Relaxed structures: CrFeCuGa

Hydrostatic pressure was applied to CrFeCuGa. The atoms and the lattice relaxed at each pressure.

CrFeCuGa (P4mm), at 4 GPa, spin-polarized, relaxed in PBE (VASP):
{"group": "P4mm", "cell": {"a": 2.892, "c": 6.074}, "sites": [["Cr", "1a", 0, 0, 0.5079], ["Cu", "1b", 0.5, 0.5, 0.7645], ["Fe", "1a", 0, 0, 0.9971], ["Ga", "1b", 0.5, 0.5, 0.2305]]}

CrFeCuGa (P4mm), at 8 GPa, spin-polarized, relaxed in PBE (VASP):
{"group": "P4mm", "cell": {"a": 2.877, "c": 5.962}, "sites": [["Cr", "1a", 0, 0, 0.4919], ["Cu", "1b", 0.5, 0.5, 0.2365], ["Fe", "1a", 0, 0, 0.003], ["Ga", "1b", 0.5, 0.5, 0.7686]]}

CrFeCuGa (P4mm), at 12 GPa, spin-polarized, relaxed in PBE (VASP):
{"group": "P4mm", "cell": {"a": 2.86, "c": 5.884}, "sites": [["Cr", "1a", 0, 0, 0.508], ["Cu", "1b", 0.5, 0.5, 0.7629], ["Fe", "1a", 0, 0, 0.9971], ["Ga", "1b", 0.5, 0.5, 0.232]]}

CrFeCuGa (P4mm), at 16 GPa, spin-polarized, relaxed in PBE (VASP):
{"group": "P4mm", "cell": {"a": 2.843, "c": 5.818}, "sites": [["Cr", "1a", 0, 0, 0.508], ["Cu", "1b", 0.5, 0.5, 0.7623], ["Fe", "1a", 0, 0, 0.9971], ["Ga", "1b", 0.5, 0.5, 0.2327]]}
